Relaxed structures: Hg2SeTe

In Hg2SeTe, one Hg atom in 18 (next to 1 Se and 3 Te) was replaced by Mn or Zn. All runs used one cell of 36 atoms, in which the atoms and the lattice relaxed.

Mn substituting for Hg (next to 1 Se and 3 Te) in Hg2SeTe (P3m1), 1 in 18, spin-polarized, relaxed in PBE (VASP):
{"group": "R3m", "cell": {"a": 13.652, "c": 22.404}, "sites": [["Hg", "3a", 0, 0, 0.2819], ["Hg", "3a", 0, 0, 0.6163], ["Hg", "9b", 0.1108, 0.2216, 0.7753], ["Hg", "9b", 0.111, 0.5555, 0.1064], ["Hg", "9b", 0.1111, 0.2222, 0.1061], ["Hg", "18c", 0.0006, 0.3315, 0.9484], ["Mn", "3a", 0, 0, 0.9532], ["Se", "3a", 0, 0, 0.0648], ["Se", "3a", 0, 0, 0.4027], ["Se", "3a", 0, 0, 0.7367], ["Se", "18c", 0.0004, 0.3343, 0.4031], ["Te", "9b", 0.1047, 0.2093, 0.9045], ["Te", "9b", 0.1107, 0.5554, 0.9014], ["Te", "9b", 0.111, 0.222, 0.5681]]}

Zn substituting for Hg (next to 1 Se and 3 Te) in Hg2SeTe (P3m1), 1 in 18, relaxed in PBE (VASP):
{"group": "R3m", "cell": {"a": 13.649, "c": 22.37}, "sites": [["Hg", "3a", 0, 0, 0.615], ["Hg", "3a", 0, 0, 0.9494], ["Hg", "9b", 0.1104, 0.2208, 0.1095], ["Hg", "9b", 0.1106, 0.2213, 0.4385], ["Hg", "9b", 0.111, 0.5555, 0.4397], ["Hg", "18c", 0.0005, 0.3318, 0.2819], ["Se", "3a", 0, 0, 0.0701], ["Se", "3a", 0, 0, 0.3964], ["Se", "3a", 0, 0, 0.7359], ["Se", "18c", 0.0006, 0.3326, 0.0701], ["Te", "9b", 0.1049, 0.2097, 0.2386], ["Te", "9b", 0.1107, 0.5554, 0.2343], ["Te", "9b", 0.1109, 0.2219, 0.9015], ["Zn", "3a", 0, 0, 0.2846]]}
